Relaxed structures: PtSi

Superlattices of PtSi and IrSi were built with (010) interfaces. Each has n planes of Pt and then n of Ir, and n was varied. Each stands free: its atoms and lattice relaxed, so the two kinds of layer share one in-plane lattice. The two pure crystals are given unstrained, in the same structure.

PtSi (Pnma), relaxed in HSEsol:
{"group": "Pnma", "cell": {"a": 5.532, "b": 3.594, "c": 5.892}, "sites": [["Pt", "4c", 0.0039, 0.25, 0.8084], ["Si", "4c", 0.1771, 0.75, 0.5844]]}

IrPtSi2 (Pmc21), 1 + 1 superlattice, relaxed in r2SCAN:
{"group": "Pmc2_1", "cell": {"a": 3.546, "b": 6.046, "c": 5.46}, "sites": [["Ir", "2b", 0.5, 0.4508, 0.4976], ["Pt", "2a", 0, 0.0509, 0.5081], ["Si", "2a", 0, 0.3393, 0.8182], ["Si", "2b", 0.5, 0.1799, 0.1761]]}

IrPtSi2 (Pmc21), 1 + 1 superlattice, relaxed in PBEsol:
{"group": "Pmc2_1", "cell": {"a": 3.541, "b": 6.018, "c": 5.435}, "sites": [["Ir", "2b", 0.5, 0.4489, 0.5009], ["Pt", "2a", 0, 0.0524, 0.5046], ["Si", "2a", 0, 0.3403, 0.8182], ["Si", "2b", 0.5, 0.1783, 0.1763]]}

IrPtSi2 (Pmc21), 1 + 1 superlattice, relaxed in HSE06:
{"group": "Pmc2_1", "cell": {"a": 3.525, "b": 6.027, "c": 5.447}, "sites": [["Ir", "2b", 0.5, 0.4505, 0.498], ["Pt", "2a", 0, 0.0528, 0.5075], ["Si", "2a", 0, 0.3397, 0.819], ["Si", "2b", 0.5, 0.1803, 0.1756]]}

IrPtSi2 (Pmc21), 1 + 1 superlattice, relaxed in HSEsol:
{"group": "Pmc2_1", "cell": {"a": 3.508, "b": 5.991, "c": 5.414}, "sites": [["Ir", "2b", 0.5, 0.4496, 0.4994], ["Pt", "2a", 0, 0.0532, 0.506], ["Si", "2a", 0, 0.3396, 0.8193], ["Si", "2b", 0.5, 0.1799, 0.1753]]}

IrPtSi2 (P21/c), 2 + 2 superlattice, relaxed in PBEsol:
{"group": "P2_1/c", "cell": {"a": 7.058, "b": 6.03, "c": 5.443, "beta": 90.1}, "sites": [["Ir", "4e", 0.375, 0.1994, 0.999], ["Pt", "4e", 0.1262, 0.698, 0.4973], ["Si", "4e", 0.1316, 0.0847, 0.6791], ["Si", "4e", 0.3826, 0.5741, 0.8208]]}

IrPtSi2 (P21/c), 2 + 2 superlattice, relaxed in HSE06:
{"group": "P2_1/c", "cell": {"a": 7.04, "b": 6.034, "c": 5.448, "beta": 90.17}, "sites": [["Ir", "4e", 0.3748, 0.2002, 0.0012], ["Pt", "4e", 0.1259, 0.6989, 0.4948], ["Si", "4e", 0.1325, 0.0839, 0.6783], ["Si", "4e", 0.3835, 0.5727, 0.8213]]}

IrPtSi2 (P21/c), 2 + 2 superlattice, relaxed in HSEsol:
{"group": "P2_1/c", "cell": {"a": 7.005, "b": 5.999, "c": 5.416, "beta": 90.16}, "sites": [["Ir", "4e", 0.3747, 0.1996, 0.9999], ["Pt", "4e", 0.1258, 0.6982, 0.4963], ["Si", "4e", 0.1323, 0.084, 0.6782], ["Si", "4e", 0.3833, 0.5732, 0.8212]]}

IrPtSi2 (Pmc21), 3 + 3 superlattice, relaxed in r2SCAN:
{"group": "Pmc2_1", "cell": {"a": 10.539, "b": 6.071, "c": 5.492}, "sites": [["Ir", "2a", 0, 0.4514, 0.505], ["Ir", "4c", 0.1655, 0.0484, 0.498], ["Pt", "2b", 0.5, 0.0515, 0.4928], ["Pt", "4c", 0.3315, 0.449, 0.5056], ["Si", "2a", 0, 0.1765, 0.8222], ["Si", "2b", 0.5, 0.3296, 0.1774], ["Si", "4c", 0.1586, 0.3207, 0.1789], ["Si", "4c", 0.326, 0.1668, 0.8188]]}

IrPtSi2 (Pmc21), 3 + 3 superlattice, relaxed in PBEsol:
{"group": "Pmc2_1", "cell": {"a": 10.514, "b": 6.045, "c": 5.47}, "sites": [["Ir", "2a", 0, 0.4501, 0.5017], ["Ir", "4c", 0.1654, 0.05, 0.501], ["Pt", "2b", 0.5, 0.0534, 0.4965], ["Pt", "4c", 0.3316, 0.4471, 0.5022], ["Si", "2a", 0, 0.1754, 0.8216], ["Si", "2b", 0.5, 0.3307, 0.1774], ["Si", "4c", 0.159, 0.3221, 0.179], ["Si", "4c", 0.3265, 0.166, 0.8192]]}

IrPtSi2 (Pmc21), 3 + 3 superlattice, relaxed in HSE06:
{"group": "Pmc2_1", "cell": {"a": 10.486, "b": 6.051, "c": 5.476}, "sites": [["Ir", "2a", 0, 0.4507, 0.5049], ["Ir", "4c", 0.1655, 0.0489, 0.4984], ["Pt", "2b", 0.5, 0.052, 0.4936], ["Pt", "4c", 0.3316, 0.4475, 0.5046], ["Si", "2a", 0, 0.1766, 0.8229], ["Si", "2b", 0.5, 0.33, 0.1768], ["Si", "4c", 0.1582, 0.3205, 0.1785], ["Si", "4c", 0.3256, 0.1665, 0.8195]]}

IrPtSi2 (Pmc21), 3 + 3 superlattice, relaxed in HSEsol:
{"group": "Pmc2_1", "cell": {"a": 10.44, "b": 6.015, "c": 5.442}, "sites": [["Ir", "2a", 0, 0.4502, 0.5032], ["Ir", "4c", 0.1655, 0.0496, 0.4998], ["Pt", "2b", 0.5, 0.0525, 0.4949], ["Pt", "4c", 0.3317, 0.447, 0.5032], ["Si", "2a", 0, 0.1761, 0.8226], ["Si", "2b", 0.5, 0.3304, 0.1769], ["Si", "4c", 0.1583, 0.321, 0.1785], ["Si", "4c", 0.3257, 0.1663, 0.8197]]}

IrSi (Pnma), relaxed in HSE06:
{"group": "Pnma", "cell": {"a": 5.546, "b": 3.193, "c": 6.295}, "sites": [["Ir", "4c", 0.0002, 0.25, 0.7944], ["Si", "4c", 0.1816, 0.75, 0.5609]]}

IrSi (Pnma), relaxed in HSEsol:
{"group": "Pnma", "cell": {"a": 5.52, "b": 3.168, "c": 6.27}, "sites": [["Ir", "4c", 0.0008, 0.75, 0.2051], ["Si", "4c", 0.1818, 0.75, 0.5605]]}
